Relaxed structures: BaSr2Ti3O9

Biaxial strain was applied to BaSr2Ti3O9 in the (0001) plane. Positive strain is tensile. Indices refer to the conventional cell of the ordered crystal (P-3m1). On the cubic axes of the simpler crystal in which Sr and Ba aren't told apart, (0001) is of the type {111}. The atoms and the rest of the lattice relaxed, so that the only stress is the imposed one.

BaSr2Ti3O9 (P-3m1), +0.8% biaxial strain in the (0001) plane, relaxed in r2SCAN (VASP):
{"group": "P-3m1", "cell": {"a": 5.621, "c": 6.793}, "sites": [["Ba", "1a", 0, 0, 0], ["O", "3e", 0, 0.5, 0], ["O", "6i", 0.1681, 0.3363, 0.3368], ["Sr", "2d", "1/3", "2/3", 0.6649], ["Ti", "1b", 0, 0, 0.5], ["Ti", "2d", "1/3", "2/3", 0.168]]}

BaSr2Ti3O9 (P-3m1), +0.8% biaxial strain in the (0001) plane, relaxed in PBEsol (VASP):
{"group": "P-3m1", "cell": {"a": 5.593, "c": 6.757}, "sites": [["Ba", "1a", 0, 0, 0], ["O", "3e", 0, 0.5, 0], ["O", "6i", 0.168, 0.3361, 0.3366], ["Sr", "2d", "1/3", "2/3", 0.665], ["Ti", "1b", 0, 0, 0.5], ["Ti", "2d", "1/3", "2/3", 0.1679]]}

BaSr2Ti3O9 (P-3m1), +1.6% biaxial strain in the (0001) plane, relaxed in r2SCAN (VASP):
{"group": "P-3m1", "cell": {"a": 5.666, "c": 6.764}, "sites": [["Ba", "1a", 0, 0, 0], ["O", "3e", 0, 0.5, 0], ["O", "6i", 0.1682, 0.3363, 0.3369], ["Sr", "2d", "1/3", "2/3", 0.6651], ["Ti", "1b", 0, 0, 0.5], ["Ti", "2d", "1/3", "2/3", 0.1681]]}

BaSr2Ti3O9 (P-3m1), +1.6% biaxial strain in the (0001) plane, relaxed in PBEsol (VASP):
{"group": "P-3m1", "cell": {"a": 5.637, "c": 6.725}, "sites": [["Ba", "1a", 0, 0, 0], ["O", "3e", 0, 0.5, 0], ["O", "6i", 0.1681, 0.3361, 0.3366], ["Sr", "2d", "1/3", "2/3", 0.6651], ["Ti", "1b", 0, 0, 0.5], ["Ti", "2d", "1/3", "2/3", 0.168]]}

BaSr2Ti3O9 (P-3m1), +2.4% biaxial strain in the (0001) plane, relaxed in r2SCAN (VASP):
{"group": "P-3m1", "cell": {"a": 5.711, "c": 6.735}, "sites": [["Ba", "1a", 0, 0, 0], ["O", "3e", 0, 0.5, 0], ["O", "6i", 0.1682, 0.3364, 0.337], ["Sr", "2d", "1/3", "2/3", 0.6653], ["Ti", "1b", 0, 0, 0.5], ["Ti", "2d", "1/3", "2/3", 0.1682]]}

BaSr2Ti3O9 (P-3m1), +2.4% biaxial strain in the (0001) plane, relaxed in PBEsol (VASP):
{"group": "P-3m1", "cell": {"a": 5.681, "c": 6.695}, "sites": [["Ba", "1a", 0, 0, 0], ["O", "3e", 0, 0.5, 0], ["O", "6i", 0.1681, 0.3362, 0.3367], ["Sr", "2d", "1/3", "2/3", 0.6654], ["Ti", "1b", 0, 0, 0.5], ["Ti", "2d", "1/3", "2/3", 0.1681]]}

BaSr2Ti3O9 (P-3m1), +2.4% biaxial strain in the (0001) plane, other dimensions held, relaxed in r2SCAN (VASP):
{"group": "P-3m1", "cell": {"a": 5.711, "c": 6.824}, "sites": [["Ba", "1a", 0, 0, 0], ["O", "3e", 0, 0.5, 0], ["O", "6i", 0.1681, 0.3362, 0.3368], ["Sr", "2d", "1/3", "2/3", 0.6647], ["Ti", "1b", 0, 0, 0.5], ["Ti", "2d", "1/3", "2/3", 0.168]]}

BaSr2Ti3O9 (P-3m1), +2.4% biaxial strain in the (0001) plane, other dimensions held, relaxed in PBEsol (VASP):
{"group": "P-3m1", "cell": {"a": 5.681, "c": 6.789}, "sites": [["Ba", "1a", 0, 0, 0], ["O", "3e", 0, 0.5, 0], ["O", "6i", 0.168, 0.336, 0.3365], ["Sr", "2d", "1/3", "2/3", 0.6648], ["Ti", "1b", 0, 0, 0.5], ["Ti", "2d", "1/3", "2/3", 0.1679]]}
